Relaxed structures: Ti7Rh

Films of Ti7Rh with (100) faces were cut to different thicknesses. Each has the bulk's composition, and bare surfaces. The in-plane lattice was held at the bulk's, and all atoms relaxed.

The (100) surface of Ti7Rh (Immm), 4.6 Å film, relaxed in r2SCAN:
24
Lattice="18.8673 0 0 0 4.5319 0 0 0 16.0663" pbc="T T F"
Rh 0 2.266 6.503
Ti 2.435 0 6.626
Ti 7.23 0 6.577
Ti 11.637 0 6.577
Ti 16.432 0 6.626
Ti 4.611 2.266 6.609
Ti 14.256 2.266 6.609
Ti 9.434 2.266 6.7
Ti 0 0 8.033
Ti 4.984 0 8.033
Rh 9.434 0 8.033
Ti 13.884 0 8.033
Ti 1.875 2.266 8.033
Ti 6.918 2.266 8.033
Ti 11.949 2.266 8.033
Ti 16.992 2.266 8.033
Ti 2.435 0 9.44
Ti 16.432 0 9.44
Ti 9.434 2.266 9.366
Ti 7.23 0 9.489
Ti 11.637 0 9.489
Ti 4.611 2.266 9.457
Ti 14.256 2.266 9.457
Rh 0 2.266 9.564

The (100) surface of Ti7Rh (Immm), 4.6 Å film, relaxed in PBEsol:
24
Lattice="18.6542 0 0 0 4.4708 0 0 0 16.0663" pbc="T T F"
Ti 2.412 0 6.617
Ti 7.118 0 6.597
Ti 11.536 0 6.597
Ti 16.242 0 6.617
Ti 4.644 2.235 6.599
Ti 14.011 2.235 6.599
Rh 0 2.235 6.666
Ti 9.327 2.235 6.69
Ti 0 0 8.033
Ti 4.842 0 8.033
Rh 9.327 0 8.033
Ti 13.812 0 8.033
Ti 2.112 2.235 8.033
Ti 6.938 2.235 8.033
Ti 11.716 2.235 8.033
Ti 16.542 2.235 8.033
Ti 2.412 0 9.45
Ti 16.242 0 9.45
Rh 0 2.235 9.4
Ti 9.327 2.235 9.376
Ti 7.118 0 9.47
Ti 11.536 0 9.47
Ti 4.644 2.235 9.467
Ti 14.011 2.235 9.467

The (100) surface of Ti7Rh (Immm), 6.1 Å film, relaxed in r2SCAN:
32
Lattice="18.8673 0 0 0 4.5319 0 0 0 17.5994" pbc="T T F"
Ti 7.191 0 6.556
Ti 11.676 0 6.556
Ti 4.729 2.266 6.566
Ti 14.138 2.266 6.566
Ti 2.609 0 6.675
Ti 16.258 0 6.675
Rh 0 2.266 6.672
Ti 9.434 2.266 6.752
Ti 0 0 7.898
Rh 9.434 0 7.882
Ti 2.07 2.266 7.97
Ti 16.798 2.266 7.97
Ti 5.051 0 8.123
Ti 13.817 0 8.123
Ti 7.007 2.266 8.052
Ti 11.86 2.266 8.052
Ti 2.427 0 9.547
Ti 16.44 0 9.547
Ti 4.383 2.266 9.477
Ti 14.484 2.266 9.477
Ti 7.364 0 9.629
Ti 11.503 0 9.629
Rh 0 2.266 9.717
Ti 9.434 2.266 9.701
Ti 0 0 10.847
Rh 9.434 0 10.927
Ti 6.824 2.266 10.924
Ti 12.043 2.266 10.924
Ti 4.705 0 11.033
Ti 14.163 0 11.033
Ti 2.242 2.266 11.044
Ti 16.625 2.266 11.044

The (100) surface of Ti7Rh (Immm), 6.1 Å film, relaxed in PBEsol:
32
Lattice="18.6542 0 0 0 4.4708 0 0 0 17.5994" pbc="T T F"
Ti 7.078 0 6.568
Ti 11.577 0 6.568
Ti 4.683 2.235 6.577
Ti 13.971 2.235 6.577
Ti 2.517 0 6.67
Ti 16.138 0 6.67
Ti 9.327 2.235 6.711
Rh 0 2.235 6.755
Rh 9.327 0 7.917
Ti 0 0 7.991
Ti 2.121 2.235 8.02
Ti 16.533 2.235 8.02
Ti 4.884 0 8.098
Ti 13.77 0 8.098
Ti 6.969 2.235 8.05
Ti 11.685 2.235 8.05
Ti 2.358 0 9.549
Ti 16.297 0 9.549
Ti 4.443 2.235 9.501
Ti 14.211 2.235 9.501
Ti 7.206 0 9.58
Ti 11.448 0 9.58
Ti 9.327 2.235 9.608
Rh 0 2.235 9.682
Rh 9.327 0 10.844
Ti 0 0 10.889
Ti 6.81 2.235 10.93
Ti 11.844 2.235 10.93
Ti 4.644 0 11.022
Ti 14.01 0 11.022
Ti 2.25 2.235 11.032
Ti 16.405 2.235 11.032
